Relaxed structures: TiTaC2

In TiTaC2, one Ta atom in 8 was replaced by V, Zr or W. All runs used one cell of 32 atoms, in which the atoms and the lattice relaxed.

V substituting for Ta in TiTaC2 (R-3m), 1 in 8, relaxed in PBEsol:
{"group": "R3m", "cell": {"a": 6.166, "c": 30.101}, "sites": [["C", "3a", 0, 0, 0.0003], ["C", "3a", 0, 0, 0.2516], ["C", "3a", 0, 0, 0.4997], ["C", "3a", 0, 0, 0.7483], ["C", "9b", 0.0006, 0.5003, 0.0002], ["C", "9b", 0.0065, 0.5033, 0.7491], ["C", "9b", 0.1671, 0.3341, 0.5848], ["C", "9b", 0.1693, 0.3385, 0.8324], ["Ta", "3a", 0, 0, 0.8761], ["Ta", "9b", 0.0001, 0.5, 0.1234], ["Ta", "9b", 0.0012, 0.5006, 0.8759], ["Ti", "3a", 0, 0, 0.374], ["Ti", "3a", 0, 0, 0.6266], ["Ti", "9b", 0.1668, 0.3336, 0.9599], ["Ti", "9b", 0.1677, 0.3353, 0.7074], ["V", "3a", 0, 0, 0.1235]]}

Zr substituting for Ta in TiTaC2 (R-3m), 1 in 8, relaxed in PBEsol:
{"group": "R3m", "cell": {"a": 6.216, "c": 30.257}, "sites": [["C", "3a", 0, 0, 0.2517], ["C", "3a", 0, 0, 0.5001], ["C", "3a", 0, 0, 0.7482], ["C", "3a", 0, 0, 0], ["C", "9b", 0.0008, 0.5004, 0.252], ["C", "9b", 0.0058, 0.5029, 0.5009], ["C", "9b", 0.1669, 0.3339, 0.3331], ["C", "9b", 0.1704, 0.3408, 0.0808], ["Ta", "3a", 0, 0, 0.8776], ["Ta", "9b", 0.0007, 0.5003, 0.1232], ["Ta", "9b", 0.1668, 0.3337, 0.2102], ["Ti", "3a", 0, 0, 0.3725], ["Ti", "3a", 0, 0, 0.6264], ["Ti", "9b", 0.0004, 0.5002, 0.6266], ["Ti", "9b", 0.0012, 0.5006, 0.3731], ["Zr", "3a", 0, 0, 0.1235]]}

W substituting for Ta in TiTaC2 (R-3m), 1 in 8, relaxed in PBEsol:
{"group": "R3m", "cell": {"a": 6.18, "c": 30.183}, "sites": [["C", "3a", 0, 0, 0.2516], ["C", "3a", 0, 0, 0.5002], ["C", "3a", 0, 0, 0.7483], ["C", "3a", 0, 0, 0.9998], ["C", "9b", 0.0004, 0.5002, 0.7484], ["C", "9b", 0.0018, 0.5009, 0.5004], ["C", "9b", 0.1668, 0.3335, 0.3333], ["C", "9b", 0.1683, 0.3366, 0.5848], ["Ta", "3a", 0, 0, 0.1238], ["Ta", "9b", 0.0002, 0.5001, 0.8764], ["Ta", "9b", 0.1668, 0.3335, 0.457], ["Ti", "3a", 0, 0, 0.3734], ["Ti", "3a", 0, 0, 0.6261], ["Ti", "9b", 0.0004, 0.5002, 0.3735], ["Ti", "9b", 0.0007, 0.5004, 0.6264], ["W", "3a", 0, 0, 0.8765]]}
